Relaxed structures: CuPtBiS3

In CuPtBiS3, one S atom in 24 (next to 1 Cu and 2 Pt) was replaced by Cl or Se. All runs used one cell of 48 atoms, in which the atoms and the lattice relaxed.

CuPtBiS3 (P212121), relaxed in HSE12s:
{"group": "P2_12_12_1", "cell": {"a": 5.007, "b": 7.735, "c": 12.811}, "sites": [["Bi", "4a", 0.0561, 0.1214, 0.1272], ["Cu", "4a", 0.0254, 0.1197, 0.4363], ["Pt", "4a", 0.004, 0.6294, 0.7502], ["S", "4a", 0.2205, 0.1275, 0.9098], ["S", "4a", 0.2234, 0.6306, 0.911], ["S", "4a", 0.2331, 0.3786, 0.7066]]}

Cl substituting for S (next to 1 Cu and 2 Pt) in CuPtBiS3 (P212121), 1 in 24, relaxed in r2SCAN:
48
Lattice="-4.9678 7.771 -0.0039 -4.9634 -7.7681 0.002 4.968 -0.0062 12.6149" pbc="T T T"
Cu -5.047 -2.96 0.763
Cu -5.081 4.797 0.762
S -6.2 -4.879 1.138
S -6.272 -1.071 1.098
S -1.303 -1.069 1.106
S -6.253 2.89 1.114
Bi -4.407 -6.951 1.735
Bi -4.505 0.912 1.665
S -3.656 -2.966 2.581
S -3.667 4.794 2.57
Pt -2.505 -4.924 3.14
Pt -2.509 2.842 3.128
Pt -7.429 -1.039 3.157
Pt -2.452 -1.035 3.159
S -6.271 0.92 3.731
S -1.291 0.917 3.725
Bi -5.447 -2.924 4.632
Bi -0.463 -2.972 4.65
S -3.656 -4.959 5.195
S -3.685 -0.976 5.176
S 1.282 -0.991 5.189
S -3.634 2.824 5.196
Cu -4.854 0.939 5.537
Cu 0.095 0.913 5.553
Cu -2.157 -4.801 6.852
Cu -2.374 2.966 7.09
S -1.204 -2.88 7.444
S -6.131 1.049 7.413
S -1.198 1.041 7.409
S -1.221 4.896 7.42
Bi 1.991 -0.92 7.941
Bi -2.998 -0.908 7.954
Cl 1.137 2.957 8.795
S -3.802 2.966 8.89
Pt -0.022 4.974 9.449
Pt 0.02 -2.848 9.457
Pt -4.99 1.031 9.474
Pt -0.06 0.977 9.462
S -1.197 -0.924 10.038
S -1.194 6.857 10.034
Bi -2.048 2.957 10.973
Bi -1.984 -4.802 11.205
S 1.18 -2.812 11.509
S -3.78 0.993 11.507
S 1.182 0.983 11.486
S 1.158 4.953 11.498
Cu -2.595 -0.915 11.857
Cu 2.383 -0.905 11.86

Cl substituting for S (next to 1 Cu and 2 Pt) in CuPtBiS3 (P212121), 1 in 24, relaxed in PBEsol:
48
Lattice="-4.9052 7.7114 -0.0091 -4.9053 -7.7115 0.0026 4.9135 -0.0094 12.4629" pbc="T T T"
Cu -4.997 -2.975 0.726
Cu -5.008 4.727 0.724
S -6.092 -4.886 1.131
S -6.182 -1.096 1.084
S -1.273 -1.096 1.093
S -6.141 2.831 1.089
Bi -4.296 -6.913 1.701
Bi -4.358 0.862 1.652
S -3.624 -2.974 2.536
S -3.628 4.727 2.527
Pt -2.472 -4.919 3.09
Pt -7.331 -1.067 3.127
Pt -2.424 -1.06 3.128
Pt -2.472 2.788 3.088
S -6.175 0.881 3.688
S -1.262 0.876 3.692
Bi -5.451 -2.966 4.569
Bi -0.544 -2.99 4.574
S -3.624 -4.96 5.127
S -3.667 -1.013 5.118
S 1.244 -1.027 5.13
S -3.608 2.767 5.132
Cu -4.795 0.89 5.49
Cu 0.105 0.866 5.505
Cu -2.143 -4.734 6.768
Cu -2.348 2.97 6.983
S -6.074 1.066 7.325
S -1.194 1.065 7.318
S -1.23 4.883 7.326
S -1.218 -2.822 7.354
Bi -3.036 -0.865 7.868
Bi 1.884 -0.886 7.862
Cl 1.146 2.963 8.682
S -3.745 2.967 8.774
Pt 0.016 -2.799 9.342
Pt -0.013 4.954 9.324
Pt -0.051 1.005 9.352
Pt -4.936 1.051 9.369
S -1.194 -0.885 9.927
S -1.19 6.826 9.921
Bi -1.925 2.974 10.817
Bi -1.85 -4.727 11.014
S 1.21 1.016 11.34
S 1.174 4.947 11.348
S 1.187 -2.759 11.368
S -3.706 1.024 11.37
Cu -2.566 -0.872 11.736
Cu 2.352 -0.864 11.743

Cl substituting for S (next to 1 Cu and 2 Pt) in CuPtBiS3 (P212121), 1 in 24, relaxed in HSE06:
48
Lattice="-5.0057 7.7557 -0.0003 -4.9999 -7.7521 0.0157 4.9833 -0.0147 12.7484" pbc="T T T"
Cu -5.09 -2.97 0.808
Cu -5.141 4.777 0.8
S -6.358 -1.053 1.138
S -1.352 -1.054 1.14
S -6.323 -4.889 1.179
S -6.372 2.871 1.157
Bi -4.679 0.912 1.655
Bi -4.534 -6.994 1.78
S -3.676 -2.952 2.647
S -3.687 4.794 2.625
Pt -2.526 -4.904 3.193
Pt -7.499 -1.024 3.195
Pt -2.481 -1.017 3.188
Pt -2.538 2.853 3.168
S -1.318 0.925 3.74
S -6.345 0.923 3.759
Bi -5.385 -2.882 4.717
Bi -0.335 -2.947 4.742
S -3.665 -4.92 5.232
S -3.657 -0.966 5.217
S 1.353 -0.99 5.231
S -3.637 2.846 5.237
Cu -4.893 0.944 5.584
Cu 0.095 0.919 5.595
Cu -2.164 -4.792 6.929
Cu -2.401 2.968 7.194
S -1.157 -2.866 7.539
S -6.154 1.022 7.514
S -1.185 1.014 7.51
S -1.175 4.899 7.522
Bi -2.906 -0.913 8.005
Bi 2.123 -0.919 7.993
Cl 1.098 2.933 8.916
S -3.859 2.947 9.014
Pt 0.003 -2.861 9.57
Pt -5.028 1.006 9.569
Pt -0.07 0.967 9.56
Pt -0.038 4.931 9.564
S -1.202 -0.932 10.126
S -1.191 6.825 10.114
Bi -2.217 2.924 11.139
Bi -2.152 -4.81 11.43
S 1.128 -2.842 11.623
S -3.895 0.986 11.618
S 1.101 0.971 11.607
S 1.106 4.91 11.619
Cu -2.64 -0.918 11.972
Cu 2.381 -0.919 11.957

Se substituting for S (next to 1 Cu and 2 Pt) in CuPtBiS3 (P212121), 1 in 24, relaxed in r2SCAN:
48
Lattice="-4.9557 7.7595 0.0088 -4.9605 -7.7626 0.0072 4.9376 0.0028 12.6707" pbc="T T T"
Cu -5.074 -2.968 0.784
Cu -5.073 4.799 0.79
S -6.283 -1.064 1.118
S -1.33 -1.062 1.117
S -6.25 2.893 1.143
S -6.251 -4.868 1.177
Bi -4.522 -6.845 1.672
Bi -4.518 0.917 1.652
S -3.666 -2.963 2.594
S -3.65 4.797 2.594
Pt -2.514 -4.921 3.152
Pt -7.412 -1.035 3.186
Pt -2.461 -1.037 3.183
Pt -2.498 2.848 3.189
S -6.259 0.917 3.754
S -1.304 0.913 3.763
Bi -5.406 -2.958 4.694
Bi -0.435 -2.95 4.674
S -3.643 -4.96 5.212
S -3.671 -0.992 5.212
S 1.297 -0.984 5.2
S -3.64 2.824 5.248
Cu -4.843 0.918 5.56
Cu 0.095 0.906 5.578
Cu -2.231 -4.788 6.966
Cu -2.372 2.962 7.132
S -6.103 1.039 7.448
S -1.164 -2.87 7.463
S -1.193 1.033 7.45
S -1.224 4.892 7.484
Bi -2.956 -0.945 7.997
Bi 2.002 -0.897 7.989
Se 1.195 2.966 8.843
S -3.788 2.961 8.939
Pt 0 -2.858 9.518
Pt -4.999 1.043 9.533
Pt -0.068 0.984 9.522
Pt -0.024 4.969 9.517
S -1.235 -0.953 10.11
S -1.235 6.883 10.112
Bi -2.043 2.958 11.03
Bi -2.039 -4.795 11.065
S 1.146 0.995 11.549
S 1.139 -2.828 11.582
S -3.794 0.998 11.565
S 1.124 4.943 11.577
Cu -2.635 -0.917 11.924
Cu 2.323 -0.908 11.919

Se substituting for S (next to 1 Cu and 2 Pt) in CuPtBiS3 (P212121), 1 in 24, relaxed in PBEsol:
48
Lattice="-4.8899 7.707 0.0097 -4.893 -7.709 0.008 4.8686 0.0023 12.518" pbc="T T T"
Cu -5.006 -2.978 0.752
Cu -5.005 4.738 0.759
S -6.179 -1.086 1.112
S -1.296 -1.085 1.11
S -6.136 2.839 1.121
S -6.14 -4.87 1.155
Bi -4.376 -6.833 1.667
Bi -4.369 0.877 1.652
S -3.632 -2.968 2.557
S -3.616 4.737 2.556
Pt -2.479 -4.915 3.104
Pt -2.467 2.798 3.141
Pt -7.314 -1.055 3.157
Pt -2.431 -1.057 3.154
S -6.16 0.886 3.716
S -1.272 0.881 3.726
Bi -5.423 -2.971 4.624
Bi -0.522 -2.968 4.598
S -3.612 -4.955 5.143
S 1.249 -1.013 5.145
S -3.65 -1.017 5.158
S -3.61 2.776 5.179
Cu -4.781 0.884 5.519
Cu 0.095 0.871 5.535
Cu -2.195 -4.723 6.852
Cu -2.342 2.972 7.025
S -1.178 -2.811 7.367
S -6.042 1.063 7.368
S -1.192 1.06 7.368
S -1.237 4.891 7.387
Bi -3.007 -0.898 7.925
Bi 1.881 -0.859 7.914
Se 1.191 2.969 8.72
S -3.726 2.965 8.825
Pt -0.001 -2.811 9.396
Pt -0.072 1.005 9.421
Pt -4.937 1.061 9.43
Pt -0.027 4.96 9.395
S -1.231 -0.922 10.003
S -1.235 6.858 10.003
Bi -1.922 -4.727 10.911
Bi -1.926 2.974 10.876
S 1.139 -2.778 11.437
S -3.718 1.026 11.434
S 1.155 1.026 11.42
S 1.122 4.939 11.432
Cu -2.602 -0.88 11.808
Cu 2.287 -0.87 11.802
